Relaxed structures: Hf4Al2CN

One point defect at a time was put into Hf4Al2CN: C vacancy; N vacancy; C-on-N antisite. The perfect cell has 32 atoms. Its lattice was held, and the atoms relaxed.

A neutral C vacancy in Hf4Al2CN (P-3m1), 32-atom cell, relaxed in PBE (VASP):
{"group": "P-3m1", "cell": {"a": 6.475, "c": 14.305}, "sites": [["Al", "2d", "1/3", "2/3", 0.7471], ["Al", "6i", 0.1655, 0.331, 0.2521], ["C", "3e", 0, 0.5, 0], ["Hf", "2d", "1/3", "2/3", 0.0886], ["Hf", "2d", "1/3", "2/3", 0.413], ["Hf", "6i", 0.1667, 0.3334, 0.5878], ["Hf", "6i", 0.1715, 0.343, 0.9094], ["N", "1b", 0, 0, 0.5], ["N", "3f", 0, 0.5, 0.5]]}

A neutral N vacancy in Hf4Al2CN (P-3m1), 32-atom cell, relaxed in PBE (VASP):
{"group": "P-3m1", "cell": {"a": 6.475, "c": 14.305}, "sites": [["Al", "2d", "1/3", "2/3", 0.7483], ["Al", "6i", 0.1687, 0.3374, 0.252], ["C", "1a", 0, 0, 0], ["C", "3e", 0, 0.5, 0], ["Hf", "2d", "1/3", "2/3", 0.0873], ["Hf", "2d", "1/3", "2/3", 0.4149], ["Hf", "6i", 0.1667, 0.3333, 0.9116], ["Hf", "6i", 0.1707, 0.3415, 0.5881], ["N", "3f", 0, 0.5, 0.5]]}

A neutral C-on-N antisite in Hf4Al2CN (P-3m1), 32-atom cell, relaxed in PBE (VASP):
{"group": "P-3m1", "cell": {"a": 6.475, "c": 14.305}, "sites": [["Al", "2d", "1/3", "2/3", 0.749], ["Al", "6i", 0.1679, 0.3357, 0.2515], ["C", "1a", 0, 0, 0], ["C", "1b", 0, 0, 0.5], ["C", "3e", 0, 0.5, 0], ["Hf", "2d", "1/3", "2/3", 0.0878], ["Hf", "2d", "1/3", "2/3", 0.4133], ["Hf", "6i", 0.1666, 0.3333, 0.9118], ["Hf", "6i", 0.1668, 0.3337, 0.5876], ["N", "3f", 0, 0.5, 0.5]]}
